Relaxed structures: GaAlP2

Films of GaAlP2 with (11-20) faces were cut to different thicknesses. Each has the bulk's composition, and bare surfaces. Indices refer to the conventional cell of the ordered crystal (R3m). On the cubic axes of the simpler crystal in which Al and Ga aren't told apart, (11-20) is of the type {110}. The in-plane lattice was held at the bulk's, and all atoms relaxed.

The (11-20) surface of GaAlP2 (R3m), 9.6 Å film, relaxed in PBEsol:
20
Lattice="6.6818 -0.0001 0 -2.2272 6.2998 0 0 0 20.7142" pbc="T T F"
P 3.291 2.388 6.311
P -1.15 5.543 6.299
Ga 3.102 0.167 6.938
Al 5.326 3.321 6.946
Al -2.116 6.221 8.349
P 0.106 2.288 8.43
Ga 2.333 3.081 8.368
P 2.327 5.443 8.435
P 3.408 2.32 10.357
Al -1.022 3.088 10.357
P -1.056 5.467 10.357
Ga 1.188 6.246 10.357
P 0.106 2.288 12.284
Ga 2.333 3.081 12.346
P 2.327 5.443 12.279
Al -2.116 6.221 12.366
Ga 3.102 0.167 13.776
Al 5.326 3.321 13.768
P 3.291 2.388 14.403
P -1.15 5.543 14.415

The (11-20) surface of GaAlP2 (R3m), 11.6 Å film, relaxed in PBEsol:
24
Lattice="6.6818 -0.0001 0 -2.2272 6.2998 0 0 0 22.6427" pbc="T T F"
P 3.282 2.394 6.311
P -1.154 5.547 6.283
Ga 3.091 0.173 6.944
Al 5.312 3.332 6.957
Al -2.136 6.237 8.317
Ga 2.309 3.095 8.353
P 2.312 5.455 8.45
P 0.084 2.301 8.456
P 3.401 2.32 10.33
P -1.054 5.468 10.307
Al -1.038 3.098 10.4
Ga 1.18 6.253 10.39
Al -2.151 6.248 12.242
P 0.06 2.318 12.336
Ga 2.294 3.103 12.253
P 2.288 5.47 12.313
P 3.426 2.305 14.193
P -1.029 5.451 14.187
Al -1.023 3.088 14.325
Ga 1.195 6.245 14.289
Al 6.426 0.182 15.685
Ga 1.978 3.323 15.698
P 2.168 5.544 16.332
P -0.04 2.397 16.359
